Sn6TeSe3 (Amm2)

Sn6TeSe3 was modelled from Ti3Te2 (I4/mmm) by replacing 75% of the Te by Se in an ordered pattern, then replacing Ti by Sn.

How was it computed?
Structure relaxed by r2SCAN+rVV10 in our DFT code. Relaxed separately: rVV10 (our DFT code).

Computing times, on virtual CPUs of a shared AMD EPYC server
Method | k-points | One run
r2SCAN+rVV10 (our DFT code) | 7×7×7 | 1.7 min on 2 CPUs
rVV10 (our DFT code) | 7×7×7 | 2.3 min on 1 CPU
SCAN (VASP) | 7×7×7 | not given
MGGAC (VASP) | 7×7×7 | not given
HSE06 (our DFT code) | 7×7×7 | 2.2 min on 16 CPUs
One run is the wall time to compute the 10-atom cell from scratch, at fixed geometry with those k-points, plus any analysis of its bands, orbitals and charges, which differs between methods.

An atom moved by 1.3 Å as the cell relaxed, so its bonds may not be those that it was built with. A machine-learned potential finds that this structure, once disturbed, distorts and gains at least 32 meV per atom. The density of states is a broadened average over interpolated bands, and can be 20% or more from the value at the Fermi level itself.

Where are the atoms?
data_Sn6TeSe3
_symmetry_space_group_name_H-M 'Amm2'
_symmetry_Int_Tables_number 38
_cell_length_a 5.757
_cell_length_b 5.748
_cell_length_c 17.237
_cell_angle_alpha 90
_cell_angle_beta 90
_cell_angle_gamma 90
loop_
_atom_site_label
_atom_site_fract_x
_atom_site_fract_y
_atom_site_fract_z
Sn1 0 0 0.0028
Sn2 0.5 0 0.5033
Sn3 0 0 0.6116
Sn4 0.5 0 0.1143
Sn5 0.5 0 0.8409
Sn6 0 0 0.3669
Se1 0 0 0.8424
Se2 0.5 0 0.3421
Se3 0.5 0 0.6826
Te1 0 0 0.193

What is known of its stability?
At 0 K, r2SCAN+rVV10 finds it unstable, with imaginary vibration at the zone centre (down to 46i cm⁻¹).

What does the calculation predict?
Property | r2SCAN+rVV10 | rVV10
Formation energy (eV/atom) | −0.104 | −0.166
Volume per atom (Å³) | 28.52 | 31.05
Density of states at E_F (states/eV per atom) | 0.36 | 0.37
Highest phonon at Γ (cm⁻¹) | 163 | 149

It has no band gap in r2SCAN+rVV10. It has none in HSE06 either.